Relaxed structures: InAl4Sb5

Films of InAl4Sb5 with (100) faces were cut to different thicknesses. Each has the bulk's composition, and bare surfaces. Indices refer to the conventional cell of the ordered crystal (I-4m2). On the cubic axes of the simpler crystal in which Al and In aren't told apart, (100) is of the type {110}. The in-plane lattice was held at the bulk's, and all atoms relaxed.

InAl4Sb5 (I-4m2), relaxed in PBEsol:
{"group": "I-4m2", "cell": {"a": 4.407, "c": 31.084}, "sites": [["Al", "4e", 0, 0, 0.2011], ["Al", "4e", 0, 0, 0.3966], ["In", "2a", 0, 0, 0], ["Sb", "2c", 0, 0.5, 0.25], ["Sb", "4f", 0, 0.5, 0.0551], ["Sb", "4f", 0, 0.5, 0.6523]]}

The (100) surface of InAl4Sb5 (I-4m2), 4.4 Å film, relaxed in HSE06:
20
Lattice="4.4149 0 0 0 31.2009 0 0 0 15.2036" pbc="T T F"
Sb 0 14.002 6.1
Sb 0 26.794 6.091
Sb 0 1.839 6.251
Sb 0 8.202 6.325
Sb 0 20.601 6.35
Al 2.207 2.913 7.288
In 2.207 15.243 7.257
Al 2.207 27.751 7.255
Al 2.207 9.186 7.447
Al 2.207 21.673 7.372
Al 0 6.073 7.832
Al 0 24.787 7.756
Al 0 12.151 7.948
Al 0 18.514 7.915
In 0 30.843 7.946
Sb 2.207 5 8.854
Sb 2.207 23.803 8.879
Sb 2.207 17.439 8.952
Sb 2.207 11.193 9.112
Sb 2.207 29.602 9.104

The (100) surface of InAl4Sb5 (I-4m2), 4.4 Å film, relaxed in PBEsol:
20
Lattice="4.407 0 0 0 31.0842 0 0 0 15.2036" pbc="T T F"
Sb 0 26.585 5.852
Sb 0 13.658 6.133
Sb 0 8.446 6.175
Sb 0 1.789 6.541
Sb 0 20.786 6.501
Al 2.203 27.433 7.128
In 2.203 14.978 7.193
Al 2.203 2.926 7.481
Al 2.203 9.237 7.474
Al 0 6.268 7.633
Al 2.203 21.81 7.571
Al 0 18.468 7.722
Al 0 24.779 7.73
In 0 30.521 8.011
Al 0 11.891 8.075
Sb 2.203 5.244 8.702
Sb 2.203 17.331 8.663
Sb 2.203 23.988 9.029
Sb 2.203 29.2 9.07
Sb 2.203 11.043 9.351

The (100) surface of InAl4Sb5 (I-4m2), 4.4 Å film, relaxed in r2SCAN:
20
Lattice="4.4207 0 0 0 31.2443 0 0 0 15.2036" pbc="T T F"
Sb 0 14.016 6.092
Sb 0 26.845 6.089
Sb 0 1.829 6.252
Sb 0 8.223 6.339
Sb 0 20.623 6.368
Al 2.21 27.801 7.25
Al 2.21 2.903 7.283
In 2.21 15.254 7.256
Al 2.21 21.702 7.375
Al 2.21 9.214 7.452
Al 0 6.08 7.829
Al 0 24.836 7.752
Al 0 18.526 7.92
In 0 30.876 7.948
Al 0 12.179 7.954
Sb 2.21 5.001 8.836
Sb 2.21 23.845 8.865
Sb 2.21 17.451 8.952
Sb 2.21 11.223 9.115
Sb 2.21 29.639 9.112

The (100) surface of InAl4Sb5 (I-4m2), 6.6 Å film, relaxed in HSE06:
30
Lattice="4.4149 0 0 0 31.2009 0 0 0 17.4073" pbc="T T F"
Sb 0 1.698 6.152
Sb 0 13.807 6.239
Sb 0 7.747 6.282
Sb 0 20.332 6.281
Sb 0 26.463 6.28
Al 2.207 2.97 6.922
In 2.207 15.351 6.907
Al 2.207 9.049 6.986
Al 2.207 21.635 6.982
Al 2.207 27.768 6.98
In 0 0.376 8.704
Sb 2.207 4.951 8.704
Al 0 6.529 8.704
Sb 2.207 11.088 8.704
Al 0 12.672 8.704
Sb 2.207 17.538 8.704
Al 0 19.111 8.704
Sb 2.207 23.67 8.704
Al 0 25.248 8.704
Sb 2.207 29.791 8.704
Al 2.207 9.049 10.421
Al 2.207 21.635 10.425
Al 2.207 27.768 10.428
Al 2.207 2.97 10.485
In 2.207 15.351 10.5
Sb 0 7.747 11.126
Sb 0 20.332 11.126
Sb 0 26.463 11.128
Sb 0 13.807 11.168
Sb 0 1.698 11.255

The (100) surface of InAl4Sb5 (I-4m2), 6.6 Å film, relaxed in PBEsol:
30
Lattice="4.407 0 0 0 31.0842 0 0 0 17.4073" pbc="T T F"
Sb 0 1.679 6.149
Sb 0 13.75 6.233
Sb 0 7.71 6.271
Sb 0 20.244 6.271
Sb 0 26.353 6.27
Al 2.203 2.945 6.949
In 2.203 15.283 6.935
Al 2.203 9.003 7.015
Al 2.203 21.538 7.01
Al 2.203 27.649 7.008
In 0 0.403 8.704
Sb 2.203 4.95 8.704
Al 0 6.536 8.704
Sb 2.203 11.067 8.704
Al 0 12.656 8.704
Sb 2.203 17.486 8.704
Al 0 19.065 8.704
Sb 2.203 23.597 8.704
Al 0 25.181 8.704
Sb 2.203 29.697 8.704
Al 2.203 9.003 10.392
Al 2.203 21.538 10.397
Al 2.203 27.649 10.399
Al 2.203 2.945 10.458
In 2.203 15.283 10.473
Sb 0 7.71 11.136
Sb 0 20.244 11.136
Sb 0 26.353 11.137
Sb 0 13.75 11.175
Sb 0 1.679 11.258

The (100) surface of InAl4Sb5 (I-4m2), 6.6 Å film, relaxed in r2SCAN:
30
Lattice="4.4207 0 0 0 31.2443 0 0 0 17.4073" pbc="T T F"
Sb 0 1.702 6.147
Sb 0 13.823 6.238
Sb 0 7.756 6.276
Sb 0 20.365 6.275
Sb 0 26.503 6.276
Al 2.21 2.975 6.913
In 2.21 15.368 6.91
Al 2.21 9.059 6.978
Al 2.21 21.669 6.973
Al 2.21 27.81 6.972
In 0 0.381 8.704
Sb 2.21 4.952 8.704
Al 0 6.536 8.704
Sb 2.21 11.095 8.704
Al 0 12.684 8.704
Sb 2.21 17.565 8.704
Al 0 19.142 8.704
Sb 2.21 23.701 8.704
Al 0 25.284 8.704
Sb 2.21 29.831 8.704
Al 2.21 9.059 10.43
Al 2.21 21.669 10.434
Al 2.21 27.81 10.436
Al 2.21 2.975 10.494
In 2.21 15.368 10.498
Sb 0 7.756 11.131
Sb 0 20.365 11.132
Sb 0 26.503 11.131
Sb 0 13.823 11.169
Sb 0 1.702 11.261

The (100) surface of InAl4Sb5 (I-4m2), 8.8 Å film, relaxed in HSE06:
40
Lattice="4.4149 0 0 0 31.2009 0 0 0 19.6109" pbc="T T F"
Sb 0 13.773 6.149
Sb 0 1.725 6.163
Sb 0 20.364 6.182
Sb 0 7.723 6.301
Sb 0 26.474 6.267
In 2.207 15.242 6.978
Al 2.207 21.58 7.035
Al 2.207 2.915 7.071
Al 2.207 8.962 7.124
Al 2.207 27.691 7.12
Al 0 12.56 8.531
Al 0 18.995 8.483
In 0 0.231 8.582
Al 0 6.416 8.638
Al 0 25.121 8.578
Sb 2.207 17.467 8.665
Sb 2.207 11.023 8.778
Sb 2.207 23.58 8.757
Sb 2.207 29.692 8.842
Sb 2.207 4.875 8.854
Sb 0 14.092 10.769
Sb 0 20.475 10.757
Sb 0 26.623 10.833
Sb 0 1.866 10.946
Sb 0 7.98 10.854
Al 2.207 9.52 11.033
In 2.207 15.832 11.029
Al 2.207 22.017 10.973
Al 2.207 3.395 11.128
Al 2.207 28.16 11.08
Al 0 12.091 12.491
Al 0 18.516 12.54
Al 0 24.562 12.487
Al 0 5.979 12.576
In 0 30.842 12.633
Sb 2.207 10.874 13.344
Sb 2.207 23.323 13.31
Sb 2.207 4.764 13.428
Sb 2.207 17.325 13.448
Sb 2.207 29.374 13.462

The (100) surface of InAl4Sb5 (I-4m2), 8.8 Å film, relaxed in PBEsol:
40
Lattice="4.407 0 0 0 31.0842 0 0 0 19.6109" pbc="T T F"
Sb 0 1.707 6.141
Sb 0 13.735 6.161
Sb 0 20.273 6.19
Sb 0 7.706 6.283
Sb 0 26.352 6.255
In 2.203 15.179 7.037
Al 2.203 2.883 7.082
Al 2.203 21.471 7.083
Al 2.203 27.556 7.145
Al 2.203 8.922 7.156
Al 0 12.534 8.543
Al 0 18.938 8.504
In 0 0.239 8.563
Al 0 6.407 8.617
Al 0 25.033 8.579
Sb 2.203 17.413 8.7
Sb 2.203 4.868 8.838
Sb 2.203 10.999 8.792
Sb 2.203 23.497 8.776
Sb 2.203 29.589 8.83
Sb 0 7.954 10.835
Sb 0 14.047 10.781
Sb 0 20.41 10.773
Sb 0 26.541 10.819
Sb 0 1.871 10.91
Al 2.203 9.491 11.032
In 2.203 15.781 11.048
Al 2.203 21.949 10.993
Al 2.203 3.396 11.107
Al 2.203 28.076 11.068
Al 0 5.928 12.528
Al 0 12.014 12.466
Al 0 18.425 12.529
Al 0 24.464 12.455
In 0 30.721 12.574
Sb 2.203 23.248 13.328
Sb 2.203 4.731 13.421
Sb 2.203 10.81 13.356
Sb 2.203 29.277 13.45
Sb 2.203 17.249 13.47

The (100) surface of InAl4Sb5 (I-4m2), 8.8 Å film, relaxed in r2SCAN:
40
Lattice="4.4207 0 0 0 31.2443 0 0 0 19.6109" pbc="T T F"
Sb 0 1.724 6.153
Sb 0 13.79 6.154
Sb 0 20.391 6.183
Sb 0 7.737 6.295
Sb 0 26.506 6.266
In 2.21 15.262 6.98
Al 2.21 21.613 7.021
Al 2.21 2.918 7.051
Al 2.21 8.983 7.104
Al 2.21 27.732 7.102
Al 0 12.578 8.54
Al 0 19.025 8.492
In 0 0.235 8.581
Al 0 6.425 8.635
Al 0 25.152 8.583
Sb 2.21 17.494 8.662
Sb 2.21 4.88 8.836
Sb 2.21 11.036 8.77
Sb 2.21 23.608 8.751
Sb 2.21 29.732 8.827
Sb 0 14.11 10.784
Sb 0 20.502 10.775
Sb 0 26.658 10.841
Sb 0 1.872 10.948
Sb 0 7.986 10.86
Al 2.21 9.53 11.028
In 2.21 15.857 11.03
Al 2.21 22.048 10.976
Al 2.21 3.403 11.119
Al 2.21 28.2 11.071
Al 0 12.11 12.509
Al 0 24.605 12.507
Al 0 5.99 12.59
Al 0 18.541 12.559
In 0 30.884 12.631
Sb 2.21 10.883 13.345
Sb 2.21 23.36 13.316
Sb 2.21 4.768 13.427
Sb 2.21 17.346 13.458
Sb 2.21 29.412 13.457
